Relaxed structures: ScZnGaAl

In ScZnGaAl, every Al atom was replaced by Si, Ge or In. Each began in the structure of ScZnGaAl, and the atoms and the lattice relaxed within its symmetry.

ScZnGaAl (Pmmm), relaxed in mBEEF (VASP):
{"group": "Pmmm", "cell": {"a": 4.026, "b": 4.081, "c": 4.127}, "sites": [["Al", "1g", 0, 0.5, 0.5], ["Ga", "1f", 0.5, 0.5, 0], ["Sc", "1a", 0, 0, 0], ["Zn", "1d", 0.5, 0, 0.5]]}

ScZnGaAl (Pmmm), relaxed in LDA (CP2K):
{"group": "Pmmm", "cell": {"a": 3.938, "b": 3.961, "c": 4.022}, "sites": [["Al", "1g", 0, 0.5, 0.5], ["Ga", "1f", 0.5, 0.5, 0], ["Sc", "1a", 0, 0, 0], ["Zn", "1d", 0.5, 0, 0.5]]}

ScZnGaSi (Pmmm), relaxed in PBEsol (our DFT code):
{"group": "Pmmm", "cell": {"a": 3.888, "b": 3.931, "c": 4.096}, "sites": [["Ga", "1d", 0.5, 0, 0.5], ["Sc", "1a", 0, 0, 0], ["Si", "1f", 0.5, 0.5, 0], ["Zn", "1g", 0, 0.5, 0.5]]}

ScZnGaSi (Pmmm), relaxed in mBEEF (VASP):
{"group": "Pmmm", "cell": {"a": 3.906, "b": 3.987, "c": 4.168}, "sites": [["Ga", "1d", 0.5, 0, 0.5], ["Sc", "1a", 0, 0, 0], ["Si", "1f", 0.5, 0.5, 0], ["Zn", "1g", 0, 0.5, 0.5]]}

ScZnGaSi (Pmmm), relaxed in LDA (CP2K):
{"group": "Pmmm", "cell": {"a": 3.85, "b": 3.889, "c": 4.059}, "sites": [["Ga", "1d", 0.5, 0, 0.5], ["Sc", "1a", 0, 0, 0], ["Si", "1f", 0.5, 0.5, 0], ["Zn", "1g", 0, 0.5, 0.5]]}

ScZnGaGe (Pmmm), relaxed in PBEsol (our DFT code):
{"group": "Pmmm", "cell": {"a": 3.924, "b": 3.984, "c": 4.194}, "sites": [["Ga", "1d", 0.5, 0, 0.5], ["Ge", "1f", 0.5, 0.5, 0], ["Sc", "1a", 0, 0, 0], ["Zn", "1g", 0, 0.5, 0.5]]}

ScZnGaGe (Pmmm), relaxed in mBEEF (VASP):
{"group": "Pmmm", "cell": {"a": 3.946, "b": 4.029, "c": 4.196}, "sites": [["Ga", "1d", 0.5, 0, 0.5], ["Ge", "1f", 0.5, 0.5, 0], ["Sc", "1a", 0, 0, 0], ["Zn", "1g", 0, 0.5, 0.5]]}

ScZnGaGe (Pmmm), relaxed in LDA (CP2K):
{"group": "Pmmm", "cell": {"a": 3.879, "b": 3.935, "c": 4.151}, "sites": [["Ga", "1d", 0.5, 0, 0.5], ["Ge", "1f", 0.5, 0.5, 0], ["Sc", "1a", 0, 0, 0], ["Zn", "1g", 0, 0.5, 0.5]]}

ScZnGaIn (Pmmm), relaxed in PBEsol (our DFT code):
{"group": "Pmmm", "cell": {"a": 4.095, "b": 4.125, "c": 4.256}, "sites": [["Ga", "1f", 0.5, 0.5, 0], ["In", "1g", 0, 0.5, 0.5], ["Sc", "1a", 0, 0, 0], ["Zn", "1d", 0.5, 0, 0.5]]}

ScZnGaIn (Pmmm), relaxed in mBEEF (VASP):
{"group": "Pmmm", "cell": {"a": 4.146, "b": 4.171, "c": 4.313}, "sites": [["Ga", "1f", 0.5, 0.5, 0], ["In", "1g", 0, 0.5, 0.5], ["Sc", "1a", 0, 0, 0], ["Zn", "1d", 0.5, 0, 0.5]]}

ScZnGaIn (Pmmm), relaxed in LDA (CP2K):
{"group": "Pmmm", "cell": {"a": 4.049, "b": 4.077, "c": 4.21}, "sites": [["Ga", "1f", 0.5, 0.5, 0], ["In", "1g", 0, 0.5, 0.5], ["Sc", "1a", 0, 0, 0], ["Zn", "1d", 0.5, 0, 0.5]]}

ScZnGaSi (Pmmm), held on the lattice of ScZnGaAl, relaxed in r2SCAN (our DFT code):
{"group": "Pmmm", "cell": {"a": 4.001, "b": 4.043, "c": 4.095}, "sites": [["Ga", "1f", 0.5, 0.5, 0], ["Sc", "1a", 0, 0, 0], ["Si", "1g", 0, 0.5, 0.5], ["Zn", "1d", 0.5, 0, 0.5]]}

ScZnGaSi (Pmmm), held on the lattice of ScZnGaAl, relaxed in PBEsol (our DFT code):
{"group": "Pmmm", "cell": {"a": 3.98, "b": 4.014, "c": 4.072}, "sites": [["Ga", "1f", 0.5, 0.5, 0], ["Sc", "1a", 0, 0, 0], ["Si", "1g", 0, 0.5, 0.5], ["Zn", "1d", 0.5, 0, 0.5]]}

ScZnGaSi (Pmmm), held on the lattice of ScZnGaAl, relaxed in mBEEF (VASP):
{"group": "Pmmm", "cell": {"a": 4.026, "b": 4.081, "c": 4.127}, "sites": [["Ga", "1f", 0.5, 0.5, 0], ["Sc", "1a", 0, 0, 0], ["Si", "1g", 0, 0.5, 0.5], ["Zn", "1d", 0.5, 0, 0.5]]}

ScZnGaSi (Pmmm), held on the lattice of ScZnGaAl, relaxed in LDA (CP2K):
{"group": "Pmmm", "cell": {"a": 3.938, "b": 3.961, "c": 4.022}, "sites": [["Ga", "1f", 0.5, 0.5, 0], ["Sc", "1a", 0, 0, 0], ["Si", "1g", 0, 0.5, 0.5], ["Zn", "1d", 0.5, 0, 0.5]]}
